Relaxed structures from a DFT study of N on As's site in GaAs (F-43m)

They can include metastable forms and reference structures, such as a clean host or a free molecule. Learned potentials proposed many of the starting structures, and made any amorphous part.

A periodic cell (As26Ga27N, charge -1, net moment 1 μB), relaxed in DD-RSH-CAM:
54
Lattice="-8.502 0 8.502 0 8.502 8.502 -8.502 8.502 0" pbc="T T T"
Ga -5.676 2.834 2.841
Ga -8.519 5.68 2.848
Ga -2.844 5.676 2.831
Ga -11.326 8.496 2.855
As -7.079 7.141 4.201
As -9.88 9.944 4.209
As -4.256 4.258 4.258
Ga -8.502 2.843 5.705
Ga -5.684 5.676 5.672
Ga -14.161 8.495 5.693
Ga -8.525 8.495 5.653
Ga -11.342 11.328 5.675
Ga -8.498 14.177 5.678
As -9.918 7.072 7.097
As -4.255 7.093 7.091
As -12.806 9.943 7.138
As -7.096 9.918 7.079
As -9.925 12.76 7.09
As -7.047 4.192 7.154
Ga -11.315 2.842 8.515
Ga -8.508 5.63 8.509
Ga -14.168 5.679 8.498
Ga -11.359 8.495 8.491
Ga -5.68 8.508 8.511
Ga -8.508 11.335 8.507
Ga -11.338 14.177 8.518
Ga -16.778 8.707 8.743
Ga -14.384 11.073 8.731
As -12.814 7.141 9.934
As -7.092 7.076 9.925
N -15.589 9.898 9.928
As -9.935 9.918 9.921
As -4.249 9.919 9.929
As -12.818 12.696 9.886
As -7.092 12.761 9.925
As -9.871 15.644 9.915
As -9.864 4.192 9.968
Ga -14.404 8.711 11.11
Ga -16.791 11.074 11.131
Ga -8.505 8.508 11.338
Ga -11.369 11.346 11.337
Ga -14.177 14.134 11.342
As -12.818 9.902 12.699
As -15.634 12.696 12.699
As -9.926 7.093 12.761
As -7.088 9.918 12.771
As -9.923 12.74 12.761
As -12.764 15.574 12.755
Ga -14.182 11.346 14.147
Ga -11.343 8.522 14.176
Ga -11.342 14.161 14.177
As -12.758 12.74 15.594
As -15.606 15.643 15.649
As -9.865 9.899 15.656

A periodic cell (As26Ga27N, charge -2), relaxed in DD-RSH-CAM:
54
Lattice="-8.502 0 8.502 0 8.502 8.502 -8.502 8.502 0" pbc="T T T"
Ga -5.659 2.854 2.845
Ga -8.512 5.704 2.852
Ga -11.307 8.511 2.862
As -7.058 7.156 4.204
As -9.87 9.974 4.208
As -4.238 4.275 4.265
Ga -8.52 8.511 5.644
Ga -8.485 2.859 5.726
Ga -11.329 5.671 5.674
Ga -5.686 5.688 5.67
Ga -14.142 8.511 5.701
Ga -11.325 11.324 5.679
As -9.899 7.079 7.102
As -4.233 7.097 7.088
As -7.082 9.933 7.075
As -12.793 9.974 7.136
As -9.914 12.78 7.088
As -7.006 4.197 7.167
Ga -11.281 2.859 8.52
Ga -8.492 5.622 8.512
Ga -14.152 5.703 8.491
Ga -11.354 8.512 8.482
Ga -5.661 8.517 8.505
Ga -8.498 11.354 8.503
Ga -11.314 14.188 8.541
Ga -16.737 8.719 8.774
Ga -14.376 11.041 8.75
As -7.079 7.088 9.925
As -12.797 7.157 9.942
N -15.573 9.892 9.932
As -9.925 9.934 9.921
As -4.234 9.934 9.928
As -12.817 12.704 9.859
As -7.078 12.781 9.925
As -9.86 15.666 9.906
As -9.839 4.197 9.997
Ga -14.404 8.72 11.096
Ga -16.76 11.04 11.124
Ga -11.336 5.688 11.318
Ga -8.498 8.517 11.344
Ga -11.373 11.365 11.332
Ga -14.167 14.128 11.338
As -12.806 9.899 12.697
As -15.646 12.704 12.686
As -12.758 15.581 12.75
As -9.915 7.097 12.77
As -7.075 9.934 12.774
As -9.91 12.745 12.763
Ga -14.173 11.365 14.129
Ga -11.327 8.548 14.178
Ga -16.963 14.188 14.189
As -12.744 12.744 15.595
As -15.602 15.665 15.648
As -9.844 9.894 15.663

A periodic cell (As26Ga27N, charge +2), relaxed in DD-RSH-CAM:
54
Lattice="-8.502 0 8.502 0 8.502 8.502 -8.502 8.502 0" pbc="T T T"
Ga -11.328 8.484 2.876
Ga -8.32 11.153 3.033
Ga -2.98 5.826 3.08
Ga -5.431 8.267 3.139
As -4.194 4.118 4.241
As -7.151 7.052 4.273
As -9.92 9.851 4.359
Ga -5.575 5.666 5.609
Ga -2.825 8.424 5.624
Ga -14.175 8.523 5.706
Ga -8.502 8.465 5.787
Ga -11.334 11.297 5.82
Ga -5.638 11.333 5.788
Ga -8.458 14.18 5.813
As -7.081 4.267 6.914
As -4.24 7.077 7.082
As -7.064 9.893 7.148
As -9.96 7.043 7.154
As -12.909 9.962 7.232
As -9.918 12.762 7.162
Ga -8.409 5.643 8.43
Ga -5.646 8.474 8.543
Ga -11.352 8.556 8.508
Ga -8.5 11.315 8.531
Ga -11.352 14.188 8.543
Ga -5.733 14.172 8.496
Ga -8.489 0.411 8.609
Ga -6.081 2.817 8.612
N -7.781 2.112 9.526
As -9.273 3.579 9.568
As -7.066 7.034 9.934
As -12.744 7.057 9.897
As -9.931 9.92 9.937
As -4.203 9.901 9.928
As -12.886 12.709 9.863
As -7.099 12.757 9.925
As -9.877 15.73 9.873
Ga -8.549 14.207 11.249
Ga -8.468 8.508 11.286
Ga -5.681 11.304 11.277
Ga -11.381 11.377 11.255
Ga -14.145 14.152 11.377
As -7.07 9.906 12.728
As -9.979 12.81 12.662
As -9.796 7.042 12.758
As -12.725 9.987 12.786
As -12.777 15.609 12.785
As -15.522 12.751 12.858
Ga -8.541 11.374 14.013
Ga -11.344 14.188 14.156
As -9.936 9.923 15.416
As -12.706 12.796 15.645
As -15.617 15.756 15.727
Ga -11.322 11.241 16.92
